Relaxed structures: Ti3Ga4

A uniaxial stress strained Ti3Ga4 along [100]. Positive strain is tensile. The atoms and the rest of the lattice relaxed, so that the only stress is the imposed one.

Ti3Ga4 (Immm), -1% uniaxial strain along [100], relaxed in r2SCAN (VASP):
{"group": "Immm", "cell": {"a": 3.04, "b": 4.09, "c": 17.635}, "sites": [["Ga", "4i", 0, 0, 0.4317], ["Ga", "4j", 0, 0.5, 0.3512], ["Ti", "2a", 0, 0, 0], ["Ti", "4j", 0, 0.5, 0.2009]]}

Ti3Ga4 (Immm), -1% uniaxial strain along [100], relaxed in PBEsol (VASP):
{"group": "Immm", "cell": {"a": 3.004, "b": 4.077, "c": 17.56}, "sites": [["Ga", "4i", 0, 0, 0.4315], ["Ga", "4j", 0, 0.5, 0.3509], ["Ti", "2a", 0, 0, 0], ["Ti", "4j", 0, 0.5, 0.2011]]}

Ti3Ga4 (Immm), +1% uniaxial strain along [100], relaxed in r2SCAN (VASP):
{"group": "Immm", "cell": {"a": 3.101, "b": 4.056, "c": 17.59}, "sites": [["Ga", "4i", 0, 0, 0.4317], ["Ga", "4j", 0, 0.5, 0.3508], ["Ti", "2a", 0, 0, 0], ["Ti", "4j", 0, 0.5, 0.2003]]}

Ti3Ga4 (Immm), +1% uniaxial strain along [100], relaxed in PBEsol (VASP):
{"group": "Immm", "cell": {"a": 3.065, "b": 4.044, "c": 17.513}, "sites": [["Ga", "4i", 0, 0, 0.4316], ["Ga", "4j", 0, 0.5, 0.3505], ["Ti", "2a", 0, 0, 0], ["Ti", "4j", 0, 0.5, 0.2005]]}

Ti3Ga4 (Immm), +2% uniaxial strain along [100], relaxed in r2SCAN (VASP):
{"group": "Immm", "cell": {"a": 3.132, "b": 4.041, "c": 17.564}, "sites": [["Ga", "4i", 0, 0, 0.4317], ["Ga", "4j", 0, 0.5, 0.3507], ["Ti", "2a", 0, 0, 0], ["Ti", "4j", 0, 0.5, 0.2001]]}

Ti3Ga4 (Immm), +2% uniaxial strain along [100], relaxed in PBEsol (VASP):
{"group": "Immm", "cell": {"a": 3.095, "b": 4.029, "c": 17.489}, "sites": [["Ga", "4i", 0, 0, 0.4316], ["Ga", "4j", 0, 0.5, 0.3502], ["Ti", "2a", 0, 0, 0], ["Ti", "4j", 0, 0.5, 0.2002]]}

Ti3Ga4 (Immm), +2% uniaxial strain along [100], other dimensions held, relaxed in r2SCAN (VASP):
{"group": "Immm", "cell": {"a": 3.132, "b": 4.073, "c": 17.614}, "sites": [["Ga", "4i", 0, 0, 0.4317], ["Ga", "4j", 0, 0.5, 0.3506], ["Ti", "2a", 0, 0, 0], ["Ti", "4j", 0, 0.5, 0.2]]}

Ti3Ga4 (Immm), +2% uniaxial strain along [100], other dimensions held, relaxed in PBEsol (VASP):
{"group": "Immm", "cell": {"a": 3.095, "b": 4.06, "c": 17.536}, "sites": [["Ga", "4i", 0, 0, 0.4315], ["Ga", "4j", 0, 0.5, 0.3502], ["Ti", "2a", 0, 0, 0], ["Ti", "4j", 0, 0.5, 0.2002]]}
